Crystal record: Sr2Pt6Si (C2/m)

This crystal was derived from Ca2Pt6Si (C2/m) by replacing Ca by Sr.

PBEsol: plane-wave DFT, gave the structure
HSE06: hybrid DFT, at the PBEsol geometry
PET-OMat-S: machine-learned potential, relaxed for itself
r2SCAN: meta-GGA DFT, relaxed for itself

Computing times, on virtual CPUs of a shared Intel Xeon server
Method | k-points | One run
PBEsol | 7×7×6 | 84 s on 1 CPU
r2SCAN | 7×7×6 | 2.1 min on 1 CPU
HSE06 | 7×7×6 | 2 min on 8 CPUs
HISS | 7×7×6 | 2 min on 8 CPUs
PET-OMat-S | n/a | under 1 s on 1 CPU
One run is the wall time to compute the 9-atom cell from scratch, at fixed geometry with those k-points, plus any analysis of its bands, orbitals and charges, which differs between methods.

HSE06 tends to make a metal's bands too wide and its moments too large, so a GGA is often nearer to measurement. The density of states is a broadened average over interpolated bands, and can be 20% or more from the value at the Fermi level itself.

Formation energy (eV/atom): PBEsol gives −0.707, PET-OMat-S gives −0.716, r2SCAN gives −0.795
Volume per atom (Å³): PBEsol gives 18.18, PET-OMat-S gives 19.03, r2SCAN gives 18.60
Bulk modulus (GPa): PBEsol gives 151, PET-OMat-S gives 127
Density of states at E_F (states/eV per atom): PBEsol gives 0.34, HSE06 gives 0.25, r2SCAN gives 0.31
Shear modulus (GPa): PBEsol gives 55, PET-OMat-S gives 41
Debye temperature from elasticity (K): PBEsol gives 253, PET-OMat-S gives 221
Highest phonon at Γ (cm⁻¹): PBEsol gives 371, PET-OMat-S gives 354

It has no band gap in PBEsol, and the states at the Fermi level are mainly Pt d. It has none in HSE06 or HISS either.

At 0 K, PBEsol finds no imaginary vibration at the zone centre.

{"space_group": "C2/m (No. 12)", "abc_angstrom": [9.738, 5.64, 6.156], "angles": [90, 104.55, 90], "sites": [["Si", "2a", 0, 0, 0], ["Sr", "4i", 0.3581, 0, 0.1495], ["Pt", "4i", 0.1142, 0, 0.6905], ["Pt", "8j", 0.1367, 0.254, 0.3108]]}